Computed properties of Zr2Mo3Ge4 (P21/c)

The starting structure is a calculated one from the Alexandria database (agm005676566).

Method
Structure relaxed by r2SCAN in our DFT code. Also run on that structure: the hybrid HSE06 (our DFT code). Relaxed separately: PBEsol (our DFT code) and the machine-learned potential PET-OMat-S.

Computing times, on virtual CPUs of a shared AMD EPYC server
Method | k-points | One run
r2SCAN (our DFT code) | 5×5×6 | 1.9 min on 2 CPUs
r2SCAN (VASP) | 5×5×6 | not given
PBEsol (our DFT code) | 5×5×6 | 2.1 min on 1 CPU
r2SCAN+SOC (our DFT code) | 5×5×6 | 1.8 min on 6 CPUs
HSE06 (our DFT code) | 5×5×6 | 92 s on 12 CPUs
HSEsol (our DFT code) | 5×5×6 | 74 s on 12 CPUs
PET-OMat-S | n/a | under 1 s on 1 CPU
One run is the wall time to compute the 18-atom cell from scratch, at fixed geometry with those k-points, plus any analysis of its bands, orbitals and charges, which differs between methods.

HSE06 tends to make a metal's bands too wide and its moments too large, so a GGA is often nearer to measurement. The density of states is a broadened average over interpolated bands, and can be 20% or more from the value at the Fermi level itself.

Structure
The crystal is monoclinic (P21/c). Its primitive cell in extended XYZ format, in Å:
18
Lattice="6.8455 0 0.0037 0 6.8725 0 -2.2916 0 6.3533" pbc="T T T"
Ge -1.968 4.381 5.499
Ge 6.522 2.492 0.858
Ge 5.376 0.945 4.035
Ge -0.822 5.928 2.322
Ge 1.34 3.743 4.113
Ge 3.213 3.129 2.244
Ge 2.068 0.307 5.42
Ge 2.486 6.566 0.936
Zr 1.091 1.163 2.819
Zr 3.463 5.71 3.538
Zr 4.608 4.599 0.361
Zr -0.054 2.273 5.996
Mo 0 0 0
Mo -1.146 3.436 3.177
Mo 1.181 4.515 1.595
Mo 3.373 2.357 4.762
Mo 4.519 1.079 1.585
Mo 0.035 5.794 4.772

Stability
At 0 K, PBEsol finds no imaginary vibration at the zone centre.

Properties
Property | r2SCAN | HSE06 | PBEsol | PET-OMat-S
Formation energy (eV/atom) | −0.490 | n/a | −0.538 | −0.457
Volume per atom (Å³) | 16.61 | n/a | 16.29 | 16.86
Bulk modulus (GPa) | n/a | n/a | 185 | 160
Density of states within 0.4 eV of E_F (states/eV per atom) | 0.61 | 0.51 | 0.65 | n/a
Shear modulus (GPa) | n/a | n/a | 87 | 72
Debye temperature from elasticity (K) | n/a | n/a | 416 | 382

It has no band gap in r2SCAN, and the states at the Fermi level are mainly Mo d. It has none in HSE06 or HSEsol either.